Relaxed structures: In4GaAs2Sb3

One point defect at a time was put into In4GaAs2Sb3: In vacancy (site 4 of 4); Ga-on-Sb antisite (site 3 of 3). The perfect cell has 30 atoms. Its lattice was held, and the atoms relaxed.

A neutral In vacancy (site 4 of 4) in In4GaAs2Sb3 (Cm), 30-atom cell, relaxed in r2SCAN:
29
Lattice="7.3525 -6.677 -0.0138 7.3525 6.677 -0.0138 -5.3651 0 9.5124" pbc="T T T"
Sb 7.983 -4.44 1.353
Sb 7.983 4.44 1.353
In 3.45 -2.131 1.707
Sb 7.628 0 1.663
In 3.45 2.131 1.707
In 10.539 0 1.774
Sb 4.58 0 3.242
Sb 3.976 -4.421 3.32
Sb 3.976 4.421 3.32
In 6.739 -4.325 3.899
In 6.739 4.325 3.899
Sb 7.256 -1.867 5.324
Sb 7.256 1.867 5.324
Sb 0.082 0 5.397
In 2.96 0 5.719
In 2.694 -4.458 5.876
In 2.694 4.458 5.876
As 3.463 -2.201 7.184
As -3.88 0 7.215
As 3.463 2.201 7.184
Ga 5.924 -2.19 7.636
Ga 5.924 2.19 7.636
Ga -1.403 0 7.675
As -0.766 -2.245 8.796
As -0.766 2.245 8.796
As 6.463 0 8.904
In 1.866 -2.137 9.35
In 9.151 0 9.326
In 1.866 2.137 9.35

A neutral In vacancy (site 4 of 4) in In4GaAs2Sb3 (Cm), 30-atom cell, relaxed in PBEsol:
29
Lattice="7.3177 -6.6504 -0.0162 7.3177 6.6504 -0.0162 -5.343 0 9.4611" pbc="T T T"
Sb 7.96 -4.427 1.347
Sb 7.96 4.427 1.347
In 3.45 -2.086 1.723
Sb 7.613 0 1.729
In 10.491 0 1.728
In 3.45 2.086 1.723
Sb 3.957 -4.408 3.297
Sb 4.632 0 3.295
Sb 3.957 4.408 3.297
In 6.707 -4.306 3.879
In 6.707 4.306 3.879
Sb 7.186 -1.801 5.227
Sb 7.186 1.801 5.227
Sb 0.071 0 5.369
In 2.927 0 5.676
In 2.643 -4.441 5.834
In 2.643 4.441 5.834
As 3.428 -2.196 7.141
As 3.428 2.196 7.141
As -3.873 0 7.166
Ga 5.892 -2.193 7.564
Ga -1.399 0 7.644
Ga 5.892 2.193 7.564
As -0.755 -2.235 8.755
As 6.433 0 8.823
As -0.755 2.235 8.755
In 1.869 -2.109 9.323
In 9.097 0 9.262
In 1.869 2.109 9.323

A neutral Ga-on-Sb antisite (site 3 of 3) in In4GaAs2Sb3 (Cm), 30-atom cell, relaxed in r2SCAN:
30
Lattice="7.3525 -6.677 -0.0138 7.3525 6.677 -0.0138 -5.3651 0 9.5124" pbc="T T T"
Sb 7.969 -4.443 1.334
Sb 7.969 4.443 1.334
Sb 7.928 0 1.391
In 3.411 -2.032 1.716
In 10.732 0 1.704
In 3.411 2.032 1.716
Sb 3.989 -4.379 3.283
Ga 4.001 0 3.333
Sb 3.989 4.379 3.283
In 6.73 -4.449 3.873
In 6.546 0 3.894
In 6.73 4.449 3.873
Sb 7.364 -2.209 5.45
Sb 7.364 2.209 5.45
Sb 0.041 0 5.46
In 2.901 0 5.73
In 2.82 -4.442 5.872
In 2.82 4.442 5.872
As 3.476 -2.204 7.188
As -3.877 0 7.206
As 3.476 2.204 7.188
Ga 5.907 -2.231 7.69
Ga -1.435 0 7.693
Ga 5.907 2.231 7.69
As -0.787 -2.213 8.834
As 6.546 0 8.832
As -0.787 2.213 8.834
In 1.85 -2.199 9.315
In 9.183 0 9.323
In 1.85 2.199 9.315

A neutral Ga-on-Sb antisite (site 3 of 3) in In4GaAs2Sb3 (Cm), 30-atom cell, relaxed in PBEsol:
30
Lattice="7.3177 -6.6504 -0.0162 7.3177 6.6504 -0.0162 -5.343 0 9.4611" pbc="T T T"
Sb 7.93 -4.42 1.32
Sb 7.93 4.42 1.32
Sb 7.891 0 1.388
In 3.389 -2.035 1.702
In 10.683 0 1.692
In 3.389 2.035 1.702
Sb 3.969 -4.36 3.262
Ga 3.979 0 3.303
Sb 3.969 4.36 3.262
In 6.699 -4.431 3.849
In 6.699 4.431 3.849
In 6.509 0 3.874
Sb 7.329 -2.201 5.418
Sb 0.044 0 5.431
Sb 7.329 2.201 5.418
In 2.883 0 5.703
In 2.806 -4.426 5.838
In 2.806 4.426 5.838
As 3.458 -2.194 7.143
As 3.458 2.194 7.143
As -3.864 0 7.167
Ga 5.882 -2.216 7.657
Ga -1.431 0 7.663
Ga 5.882 2.216 7.657
As -0.784 -2.202 8.779
As 6.514 0 8.779
As -0.784 2.202 8.779
In 1.835 -2.182 9.256
In 9.136 0 9.266
In 1.835 2.182 9.256
